Crystal record: Cd5S3Te2 (C2)

Cd5S3Te2 was built from Zn5S3Se2 (C2; itself made from ZnS by substitution) by replacing Se by Te, then replacing Zn by Cd.

How was it computed?
Structure relaxed by r2SCAN in our DFT code. Also run on that structure: the hybrid HSE06 (our DFT code) and the hybrid DD-r2SCANH+SOC (our DFT code). Relaxed separately: PBEsol (our DFT code).

Computing times, on virtual CPUs of a shared AMD EPYC server
Method | k-points | One run
r2SCAN (our DFT code) | 5×5×4 | 3.4 min on 1 CPU
PBEsol (our DFT code) | 5×5×4 | 2.1 min on 1 CPU
GLLB-SC (GPAW) | 5×5×4 | not given
MVS (VASP) | 5×5×4 | not given
HSE06 (our DFT code) | 3×3×2 | 69 s on 2 CPUs
DD-r2SCANH+SOC (our DFT code) | 3×3×2 | 6.2 min on 6 CPUs
One run is the wall time to compute the 10-atom cell from scratch, at fixed geometry with those k-points, plus any analysis of its bands, orbitals and charges, which differs between methods. One run of DD-r2SCANH+SOC (our DFT code) leaves out the run for its permittivity.

The formation energy's elemental references include the S8 molecule. DD-r2SCANH is a dielectric-dependent global hybrid on r2SCAN, whose share of exact exchange is 1/ε∞. By the cell's electronic permittivity in r2SCAN, 1/ε∞ is 15.5%.

Where are the atoms?
{"space_group": "C2 (No. 5)", "abc_angstrom": [13.713, 6.146, 9.702], "angles": [90, 134.93, 90], "sites": [["S", "4c", 0.1076, 0.6492, 0.3118], ["S", "2b", 0, 0.1485, 0.5], ["Cd", "4c", 0.4211, 0.3981, 0.2256], ["Cd", "4c", 0.1913, 0.3776, 0.5794], ["Cd", "2a", 0, 0.45, 0], ["Te", "4c", 0.2001, 0.1508, 0.1055]]}

What does the calculation predict?
Band gap (eV): r2SCAN gives 1.19, HSE06 gives 1.62, PBEsol gives 0.68, DD-r2SCANH+SOC gives 1.89
Formation energy (eV/atom): r2SCAN gives −0.700, PBEsol gives −0.519
Volume per atom (Å³): r2SCAN gives 28.94, PBEsol gives 28.10
Bulk modulus (GPa): PBEsol gives 52
Harmonic-mean electron mass (m_e): r2SCAN gives 0.119, PBEsol gives 0.079
Harmonic-mean hole mass (m_e): r2SCAN gives 0.31, PBEsol gives 0.21
Shear modulus (GPa): PBEsol gives 16

In r2SCAN the gap is direct; the valence edge is mainly Te p and S p.

What is known of its stability?
At 0 K, r2SCAN finds no imaginary vibration at the zone centre.